Relaxed structures: NiSi2

Hydrostatic pressure was applied to NiSi2. The atoms and the lattice relaxed at each pressure.

NiSi2 (Fm-3m), relaxed in PBE (VASP):
{"group": "Fm-3m", "cell": {"a": 5.443}, "sites": [["Ni", "4a", 0, 0, 0], ["Si", "8c", 0.25, 0.25, 0.25]]}

NiSi2 (Fm-3m), at 4 GPa, relaxed in PBE (VASP):
{"group": "Fm-3m", "cell": {"a": 5.397}, "sites": [["Ni", "4a", 0, 0, 0], ["Si", "8c", 0.25, 0.25, 0.25]]}

NiSi2 (Fm-3m), at 8 GPa, relaxed in PBE (VASP):
{"group": "Fm-3m", "cell": {"a": 5.356}, "sites": [["Ni", "4a", 0, 0, 0], ["Si", "8c", 0.25, 0.25, 0.25]]}

NiSi2 (Fm-3m), at 12 GPa, relaxed in PBE (VASP):
{"group": "Fm-3m", "cell": {"a": 5.318}, "sites": [["Ni", "4a", 0, 0, 0], ["Si", "8c", 0.25, 0.25, 0.25]]}

NiSi2 (Fm-3m), at 12 GPa, relaxed in PBEsol (Quantum ESPRESSO):
{"group": "Fm-3m", "cell": {"a": 5.276}, "sites": [["Ni", "4a", 0, 0, 0], ["Si", "8c", 0.25, 0.25, 0.25]]}
